ZrNb6N7 (R-3m)

The starting structure is that of NbN (Fm-3m), with 1/7 of the Nb replaced by Zr in one ordered arrangement.

How was it computed?
VASP relaxed the cell in PBEsol, with PBE PAW potentials (N, Zr_sv, Nb_sv), a 520 eV cutoff, Gaussian smearing of 0.1 eV. A copy was also relaxed with the machine-learned potential PET-OMat-S.

Computing times, on virtual CPUs of a shared server
Method | k-points | One run
PBEsol (VASP) | 11×11×11 | 3.3 min on 8 CPUs
r2SCAN (VASP) | 11×11×11 | 6.5 min on 16 CPUs
PET-OMat-S | n/a | under 1 s on 1 CPU
One run is the wall time to compute the 14-atom cell from scratch, at fixed geometry with those k-points, plus any analysis of its bands, orbitals and charges, which differs between methods.

A machine-learned potential finds that this structure, once disturbed, distorts and gains at least 46 meV per atom. The density of states is a broadened average over interpolated bands, and can be 20% or more from the value at the Fermi level itself. The k-mesh alone can make changes of about 3% in the density of states, so its trend here is hardly resolved.

Where are the atoms?
The crystal is trigonal (R-3m). Its primitive cell in POSCAR format:
ZrNb6N7
1.0
3.1158 0 0
-1.5579 -2.6984 0
0 1.7989 -17.7508
N Zr Nb
7 1 6
Direct
0.1414 0.2828 0.4243
0.8586 0.7172 0.5757
0.5729 0.1458 0.7187
0.2863 0.5726 0.8589
0 0 0
0.7137 0.4274 0.1411
0.4271 0.8542 0.2813
0.5 0 0.5
0.2155 0.4309 0.6464
0.9296 0.8592 0.7887
0.643 0.2861 0.9291
0.357 0.7139 0.0709
0.0704 0.1408 0.2113
0.7845 0.5691 0.3536

What does the calculation predict?
Method | Formation energy (eV/atom) | Volume per atom (Å³) | Bulk modulus (GPa) | Density of states within 0.4 eV of E_F (states/eV per atom)
PBEsol | −1.320 | 10.66 | n/a | 0.45
PET-OMat-S | −1.037 | 11.22 | 262 | n/a

It has no band gap in PBEsol, and the states at the Fermi level are mainly Nb d.

What is known of its stability?
At 0 K, PET-OMat-S finds it unstable, with imaginary vibration in a supercell of 56 atoms (down to 254i cm⁻¹).